Relaxed structures: Au3Ag7Sn

One point defect at a time was put into Au3Ag7Sn: Ag vacancy (next to 7 Ag, 2 Au and 2 Sn); Au-on-Ag antisite (next to 7 Ag, 2 Au and 2 Sn); Sn interstitial. The perfect cell has 33 atoms. Its lattice was held, and the atoms relaxed.

A neutral Ag vacancy (next to 7 Ag, 2 Au and 2 Sn) in Au3Ag7Sn (P3m1), 33-atom cell, relaxed in r2SCAN:
32
Lattice="2.8804 4.9891 -7.1965 2.8804 -4.9891 -7.1965 -5.7609 0 -7.1965" pbc="T T T"
Ag 0.003 -1.672 -16.804
Ag -1.471 0.801 -16.794
Ag 1.476 0.837 -16.787
Ag -1.425 -2.507 -14.37
Ag -0.001 0.002 -14.369
Ag 2.883 0.028 -14.375
Ag 5.742 0.005 -14.395
Ag -1.467 2.492 -14.365
Ag 1.417 -2.507 -14.346
Ag -2.879 0.028 -14.349
Ag 1.468 2.472 -14.344
Au -2.891 -3.348 -12.031
Au -1.413 -0.848 -12.018
Au 1.416 -0.836 -12.01
Au 4.316 -0.816 -12.028
Au -0.02 1.657 -12.015
Au -1.452 4.176 -12.023
Sn 2.836 -1.762 -9.69
Sn -2.872 -1.671 -9.689
Sn 0.059 3.419 -9.685
Ag 0.015 -1.703 -9.566
Ag -4.334 0.828 -9.595
Ag 1.449 0.835 -9.606
Ag -1.428 0.869 -9.59
Ag 2.876 3.343 -9.619
Ag 1.421 -2.516 -7.177
Ag -2.886 0.025 -7.16
Ag 0.001 0.001 -7.177
Ag 1.459 2.494 -7.187
Au -1.419 -0.798 -4.818
Au 1.431 -0.814 -4.82
Au 0.021 1.637 -4.825

A neutral Ag vacancy (next to 7 Ag, 2 Au and 2 Sn) in Au3Ag7Sn (P3m1), 33-atom cell, relaxed in PBEsol:
32
Lattice="2.8498 4.9361 -7.1055 2.8498 -4.9361 -7.1055 -5.6997 0 -7.1055" pbc="T T T"
Ag 0.001 -1.655 -16.598
Ag -1.456 0.793 -16.593
Ag 1.457 0.83 -16.584
Ag -1.409 -2.479 -14.184
Ag 1.406 -2.477 -14.169
Ag -2.848 0.022 -14.175
Ag -0.001 0.002 -14.204
Ag 2.85 0.03 -14.187
Ag 1.448 2.449 -14.168
Ag -1.452 2.464 -14.184
Au -2.855 -3.311 -11.875
Au -1.401 -0.834 -11.864
Au 1.406 -0.826 -11.857
Au 4.272 -0.814 -11.875
Au -0.013 1.643 -11.863
Au -1.435 4.126 -11.871
Sn 2.8 -1.75 -9.533
Sn -2.842 -1.651 -9.53
Ag 0.011 -1.681 -9.455
Ag -4.284 0.819 -9.482
Ag 1.433 0.827 -9.49
Ag -1.414 0.861 -9.478
Ag 2.848 3.303 -9.504
Sn 0.061 3.391 -9.529
Ag 2.829 -4.929 -7.125
Ag 1.404 -2.489 -7.079
Ag -2.857 0.026 -7.07
Ag 0 0.002 -7.101
Ag 1.445 2.465 -7.093
Au -1.404 -0.797 -4.757
Au 1.42 -0.808 -4.759
Au 0.015 1.62 -4.762

A neutral Au-on-Ag antisite (next to 7 Ag, 2 Au and 2 Sn) in Au3Ag7Sn (P3m1), 33-atom cell, relaxed in r2SCAN:
33
Lattice="2.8804 4.9891 -7.1965 2.8804 -4.9891 -7.1965 -5.7609 0 -7.1965" pbc="T T T"
Ag 0.001 -1.674 -16.791
Ag -1.448 0.833 -16.798
Ag 1.445 0.841 -16.795
Ag -1.416 -2.505 -14.355
Ag 1.42 -2.501 -14.362
Ag -2.881 0.018 -14.366
Ag 0.001 0.006 -14.38
Ag -1.466 2.477 -14.356
Ag -2.876 4.983 -14.375
Ag 2.875 0.03 -14.335
Ag 1.452 2.491 -14.348
Au -2.874 -3.347 -12.028
Au -1.426 -0.818 -12.034
Au 1.432 -0.81 -12.028
Au 4.337 -0.832 -12.02
Au -0.001 1.652 -12.022
Au -1.459 4.156 -12.03
Sn -2.88 -1.664 -9.691
Sn 2.867 -1.686 -9.687
Sn 0.014 3.348 -9.685
Au 1.434 -4.153 -9.559
Ag -0.008 -1.673 -9.61
Ag -4.299 0.831 -9.608
Ag -1.447 0.837 -9.6
Ag 1.45 0.837 -9.597
Ag 2.891 3.308 -9.602
Ag -2.883 0.032 -7.16
Ag -0.003 -0.003 -7.192
Ag 1.461 2.474 -7.154
Ag 1.413 -2.506 -7.142
Au -1.429 -0.815 -4.838
Au 1.426 -0.827 -4.842
Au -0.006 1.646 -4.843

A neutral Au-on-Ag antisite (next to 7 Ag, 2 Au and 2 Sn) in Au3Ag7Sn (P3m1), 33-atom cell, relaxed in PBEsol:
33
Lattice="2.8498 4.9361 -7.1055 2.8498 -4.9361 -7.1055 -5.6997 0 -7.1055" pbc="T T T"
Ag 0.002 -1.658 -16.589
Ag -1.432 0.828 -16.594
Ag 1.433 0.832 -16.593
Ag -1.402 -2.478 -14.174
Ag 1.405 -2.476 -14.177
Ag -2.851 0.02 -14.18
Ag 0.001 0.005 -14.214
Ag 2.847 0.028 -14.16
Ag -1.448 2.453 -14.173
Ag 1.439 2.464 -14.167
Ag -2.846 4.932 -14.21
Au -2.847 -3.307 -11.875
Au -1.413 -0.813 -11.879
Au 1.418 -0.805 -11.875
Au 4.288 -0.821 -11.868
Au -0.001 1.635 -11.869
Au -1.441 4.114 -11.875
Au 1.417 -4.108 -9.462
Ag -0.005 -1.657 -9.496
Sn 2.843 -1.657 -9.528
Sn -2.849 -1.646 -9.531
Ag -4.256 0.824 -9.494
Ag -1.434 0.826 -9.487
Ag 1.435 0.828 -9.484
Sn 0.008 3.301 -9.526
Ag 2.858 3.273 -9.488
Ag 1.4 -2.48 -7.058
Ag -2.852 0.029 -7.068
Ag -0.002 -0.003 -7.113
Ag 1.444 2.451 -7.062
Au -1.416 -0.81 -4.771
Au 1.413 -0.818 -4.776
Au -0.006 1.632 -4.775

A neutral Sn interstitial in Au3Ag7Sn (P3m1), 33-atom cell, relaxed in r2SCAN:
34
Lattice="2.8804 4.9891 -7.1965 2.8804 -4.9891 -7.1965 -5.7609 0 -7.1965" pbc="T T T"
Au -0.935 -0.577 -19.22
Ag 0.139 -1.609 -16.796
Ag -1.336 0.876 -16.75
Ag 1.53 0.884 -16.562
Ag -1.358 -2.448 -14.488
Ag 1.495 -2.448 -14.345
Ag 0.06 0.035 -14.289
Ag 3.01 0.039 -14.269
Ag -2.805 0.051 -14.343
Ag -1.339 2.559 -14.344
Sn -1.298 -4.108 -12.131
Au -1.384 -1.086 -12.037
Au 1.462 -0.818 -11.981
Au -2.754 1.741 -12.029
Au 0.066 1.734 -11.983
Au 3.032 1.68 -11.966
Sn -2.822 -1.673 -9.704
Sn 2.991 -1.579 -9.715
Ag -4.229 0.889 -9.665
Sn 0.077 3.396 -9.659
Ag 1.505 -4.066 -9.596
Ag -1.345 0.855 -9.644
Ag 1.532 0.881 -9.563
Ag 2.935 3.373 -9.633
Ag 0.073 -1.622 -9.544
Ag -2.781 0.049 -7.327
Ag -5.646 0.051 -7.316
Ag 1.532 -2.463 -7.155
Ag 0.074 0.076 -7.173
Ag 1.551 2.564 -7.175
Ag -1.324 -2.421 -7.075
Au 1.461 -0.814 -4.832
Au -1.597 -0.58 -4.844
Au 0.068 1.75 -4.838

A neutral Sn interstitial in Au3Ag7Sn (P3m1), 33-atom cell, relaxed in PBEsol:
34
Lattice="2.8498 4.9361 -7.1055 2.8498 -4.9361 -7.1055 -5.6997 0 -7.1055" pbc="T T T"
Ag 0.13 -1.588 -16.583
Ag -1.32 0.871 -16.551
Ag 1.517 0.879 -16.362
Ag -1.34 -2.419 -14.266
Ag 1.478 -2.426 -14.166
Ag -2.772 0.06 -14.173
Ag -1.327 2.54 -14.165
Ag 0.064 0.04 -14.132
Ag 2.972 0.041 -14.108
Sn -1.309 -4.093 -11.968
Au -1.359 -0.978 -11.879
Au 4.675 -0.623 -11.874
Au -2.728 1.726 -11.861
Au 1.465 -0.81 -11.836
Au 0.07 1.714 -11.841
Au 2.994 1.673 -11.814
Sn -2.786 -1.654 -9.575
Sn 2.959 -1.568 -9.554
Ag 1.489 -4.026 -9.49
Ag 0.077 -1.608 -9.451
Ag -4.183 0.879 -9.525
Ag -1.33 0.85 -9.509
Ag 1.516 0.874 -9.455
Ag 2.908 3.343 -9.504
Sn 0.069 3.362 -9.53
Ag -5.595 0.05 -7.207
Ag -2.749 0.048 -7.207
Ag 1.521 -2.438 -7.065
Ag 0.082 0.07 -7.101
Ag 1.531 2.532 -7.09
Ag -1.308 -2.395 -7.008
Au 1.465 -0.798 -4.773
Au -1.513 -0.626 -4.78
Au 0.067 1.721 -4.774
